Relaxed structures: Cd2As2O7

Films of Cd2As2O7 with (110) faces were cut to different thicknesses. Each has the bulk's composition, and bare surfaces. The in-plane lattice was held at the bulk's, and all atoms relaxed.

The (110) surface of Cd2As2O7 (C2/m), 5.5 Å film, relaxed in PBEsol (VASP):
11
Lattice="4.9061 0.0006 0 -0.7 5.6913 0 0 0 17.3088" pbc="T T F"
O 4.058 1.076 6.446
O 0.961 3.307 6.43
Cd 2.301 4.941 7.097
As -0.132 2.351 7.305
O 3.644 3.407 8.069
O 0.701 1.579 8.654
O 1.964 5.443 9.24
As 1.534 0.806 10.004
Cd 3.307 3.908 10.212
O 2.25 2.082 10.862
O -0.259 5.542 10.879

The (110) surface of Cd2As2O7 (C2/m), 10.9 Å film, relaxed in PBEsol (VASP):
22
Lattice="4.9061 0.0006 0 -0.7 5.6913 0 0 0 22.7771" pbc="T T F"
O 0.929 3.365 6.381
O 4.304 0.966 6.694
Cd 2.371 4.879 7.104
As -0.027 2.397 7.395
O 3.676 3.374 8.142
O 1.081 1.998 8.739
O 1.62 5.187 9.15
As 1.454 0.74 9.929
Cd 3.104 3.774 10.297
O 0.059 0.09 10.633
O 2.374 1.714 10.973
O -0.271 3.022 11.804
O 2.044 4.646 12.144
Cd 3.904 0.963 12.48
As 0.649 3.996 12.848
O -0.218 5.241 13.627
O 1.021 2.739 14.038
O 3.333 1.364 14.635
As 2.13 2.34 15.382
Cd 3.938 5.549 15.673
O 2.705 3.771 16.083
O 1.174 1.372 16.397

The (110) surface of Cd2As2O7 (C2/m), 16.4 Å film, relaxed in PBEsol (VASP):
33
Lattice="4.9061 0.0006 0 -0.7 5.6913 0 0 0 28.2453" pbc="T T F"
O 0.909 3.346 6.379
O 4.297 0.947 6.686
Cd 2.356 4.864 7.084
As -0.047 2.379 7.394
O 3.646 3.353 8.133
O 1.031 2 8.765
O 1.617 5.203 9.121
As 1.447 0.727 9.93
Cd 3.113 3.761 10.292
O 0.043 0.074 10.623
O 2.346 1.739 10.962
O -0.333 3.007 11.972
O 1.883 4.761 11.955
Cd 3.856 0.929 12.466
As 0.622 4.091 12.863
O -0.295 5.279 13.665
O 1.402 3.158 14.123
O 3.099 1.037 14.58
As 2.181 2.225 15.383
Cd 3.853 5.387 15.779
O 0.921 1.554 16.29
O 3.137 3.308 16.273
O 0.457 4.576 17.283
O 3.461 0.55 17.622
Cd -0.31 2.554 17.954
As 1.357 5.588 18.316
O 1.186 1.113 19.125
O 1.773 4.316 19.48
O 4.063 2.963 20.112
As 2.85 3.937 20.851
Cd 0.448 1.452 21.162
O 3.413 5.369 21.559
O 1.894 2.969 21.866
